CaPt2Ga2 (I4/mmm)

The starting structure is a calculated one from the Alexandria database (agm002915134).

Method
The geometry is from r2SCAN (our DFT code, 500 eV cutoff) under symmetry constraints. Values from PBEsol (our DFT code) and the machine-learned potential PET-OMat-S follow a separate relaxation.

Computing times, on virtual CPUs of a shared AMD EPYC server
Method | k-points | One run
r2SCAN (our DFT code) | 9×9×9 | 40 s on 1 CPU
r2SCAN (VASP) | 9×9×9 | not given
PBEsol (our DFT code) | 9×9×9 | 27 s on 1 CPU
MS-B86bl (VASP) | 9×9×9 | not given
r2SCAN+rVV10 (our DFT code) | 9×9×9 | 26 s on 1 CPU
HSE06 (our DFT code) | 9×9×9 | 34 s on 8 CPUs
HSEsol (our DFT code) | 9×9×9 | 48 s on 8 CPUs
PET-OMat-S | n/a | under 1 s on 1 CPU
One run is the wall time to compute the 5-atom cell from scratch, at fixed geometry with those k-points, plus any analysis of its bands, orbitals and charges, which differs between methods.

The density of states is a broadened average over interpolated bands, and can be 20% or more from the value at the Fermi level itself.

Properties
Property | r2SCAN | PBEsol | PET-OMat-S
Formation energy (eV/atom) | −0.902 | −0.813 | −0.828
Volume per atom (Å³) | 19.00 | 18.70 | 19.65
Bulk modulus (GPa) | n/a | 110 | 93
Density of states at E_F (states/eV per atom) | 0.41 | 0.43 | n/a
Shear modulus (GPa) | n/a | 21 | 18
Debye temperature from elasticity (K) | n/a | 183 | 172
Highest phonon at Γ (cm⁻¹) | n/a | 206 | 192

It has no band gap in r2SCAN. It has none in HSE06 or HSEsol either.

Stability
At 0 K, PBEsol finds no imaginary vibration at the zone centre.

Structure
The crystal is tetragonal (I4/mmm). Its primitive cell in POSCAR format:
CaPt2Ga2
1.0
-4.1238 0 0
0 4.1238 0
2.0619 -2.0619 -5.585
Ca Ga Pt
1 2 2
Direct
0 0 0
0.75 0.25 0.5
0.25 0.75 0.5
0.6196 0.6196 0.2392
0.3804 0.3804 0.7608